Computed properties of Zr2TiGa (P4/mmm)

This crystal was built from Zr2TiSn (P4/mmm) by replacing Sn by Ga.

Method
Structure relaxed by r2SCAN in our DFT code. Relaxed separately: PBEsol (our DFT code).

Computing times, on virtual CPUs of a shared AMD EPYC server
Method | k-points | One run
r2SCAN (our DFT code) | 9×9×8 | 28 s on 1 CPU
PBEsol (our DFT code) | 9×9×8 | 18 s on 1 CPU
r2SCAN+D3(BJ)-ATM (our DFT code) | 9×9×8 | 14 s on 1 CPU
SCAN+rVV10 (VASP) | 9×9×8 | not given
HSE06 (our DFT code) | 7×7×7 | 36 s on 2 CPUs
HSE12s (our DFT code) | 7×7×7 | 44 s on 2 CPUs
PBEsol+DMFT (w2dynamics) | 14×12×12 | not given
One run is the wall time to compute the 4-atom cell from scratch, at fixed geometry with those k-points, plus any analysis of its bands, orbitals and charges, which differs between methods. DMFT's k-points and times are for primitive cells, which can have fewer atoms, and one run covers its bands and all the iterations of its loop.

The plasma energy is the unscreened one, from the bands' slopes on the Fermi surface, which was sampled on a fine grid of its own, and not on the k-mesh. It is not the plasmon's energy, which is shifted by transitions between bands. Among metals that have been measured, Drude fits to optical data mostly come within 10% of such values for simple and noble metals. They are up to about 40% lower for transition metals and their compounds, and lower still for strongly correlated ones. The mean over directions is a root mean square. The product ρλ of resistivity and mean free path follows from the Fermi surface alone, which was sampled on a fine grid of its own, and not on the k-mesh. It assumes one mean free path λ for all electrons, and gives neither ρ nor λ by itself. The smaller it is, the less resistivity a thin film's or wire's surfaces add. As a guide to real films it is rough: among metals that have been measured, fits to resistivity against thickness match it for some, and are larger for most, at times tenfold. The mean over directions is a harmonic one.

Structure
The crystal is tetragonal, P4/mmm (No. 123), with a = 4.284 Å, c = 4.157 Å. Its sites are Ti 1a (0, 0, 0); Zr 2e (0, 1/2, 1/2); Ga 1c (1/2, 1/2, 0).

Properties
Property | Method and value
Formation energy (eV/atom) | r2SCAN gives −0.333, PBEsol gives −0.350
Volume per atom (Å³) | r2SCAN gives 19.07, PBEsol gives 18.44
Drude plasma energy (mean over directions), in eV | r2SCAN gives 3.89, PBEsol gives 3.91
Resistivity times mean free path, ρλ (mean over directions), in 10⁻¹⁶ Ω m² | r2SCAN gives 12.4, PBEsol gives 12.5

It has no band gap in r2SCAN, and the states at the Fermi level are mainly Zr d and Ti d. It has none in HSE06 or HSE12s either. Dynamical mean-field theory (PBEsol+DMFT in w2dynamics; U = 3.7 eV and J = 0.57 eV on Ti d) describes the paramagnet at 600 K. Such results depend on U and J. The paramagnet is a Fermi liquid. It has a mass enhancement of 1.1 and no large unscreened d moment.

Stability
At 0 K, PBEsol finds no imaginary vibration in a supercell of 108 atoms, though the machine-learned potential SevenNet-l3i5 finds it unstable, with imaginary vibration in a supercell of 32 atoms (down to 54i cm⁻¹).